Relaxed structures: Sr2PdGa3

In Sr2PdGa3, every Sr atom was replaced by Ca, Ba, La or Eu. Each began in the structure of Sr2PdGa3, and the atoms and the lattice relaxed within its symmetry.

Ca2PdGa3 (Fmmm), unstable to distortion according to a learned potential, relaxed in PBEsol (VASP):
{"group": "Fmmm", "cell": {"a": 7.063, "b": 8.955, "c": 15.507}, "sites": [["Ca", "8f", 0.25, 0.25, 0.25], ["Ca", "8g", 0.2483, 0, 0], ["Ga", "8i", 0, 0, 0.3302], ["Ga", "16m", 0, 0.2455, 0.0847], ["Pd", "8i", 0, 0, 0.1665]]}

Ba2PdGa3 (Fmmm), relaxed in PBEsol (VASP):
{"group": "Fmmm", "cell": {"a": 8.851, "b": 9.791, "c": 14.975}, "sites": [["Ba", "8f", 0.25, 0.25, 0.25], ["Ba", "8h", 0, 0.2317, 0], ["Ga", "8i", 0, 0, 0.3326], ["Ga", "16n", 0.2455, 0, 0.4154], ["Pd", "8i", 0, 0, 0.1643]]}

La2PdGa3 (Fmmm), relaxed in PBEsol (VASP):
{"group": "Fmmm", "cell": {"a": 7.844, "b": 8.888, "c": 15.452}, "sites": [["Ga", "8i", 0, 0, 0.3355], ["Ga", "16m", 0, 0.2463, 0.4166], ["La", "8f", 0.25, 0.25, 0.25], ["La", "8g", 0.2328, 0, 0], ["Pd", "8i", 0, 0, 0.1687]]}

La2PdGa3 (Fmmm), held on the lattice of Sr2PdGa3, relaxed in r2SCAN (VASP):
{"group": "Fmmm", "cell": {"a": 8.849, "b": 9.223, "c": 14.882}, "sites": [["Ga", "8i", 0, 0, 0.3337], ["Ga", "16n", 0.2474, 0, 0.4158], ["La", "8f", 0.25, 0.25, 0.25], ["La", "8h", 0, 0.2368, 0], ["Pd", "8i", 0, 0, 0.1652]]}

La2PdGa3 (Fmmm), held on the lattice of Sr2PdGa3, relaxed in PBEsol (VASP):
{"group": "Fmmm", "cell": {"a": 8.778, "b": 8.785, "c": 15.158}, "sites": [["Ga", "8i", 0, 0, 0.3339], ["Ga", "16n", 0.2468, 0, 0.4167], ["La", "8f", 0.25, 0.25, 0.25], ["La", "8h", 0, 0.235, 0], ["Pd", "8i", 0, 0, "1/6"]]}
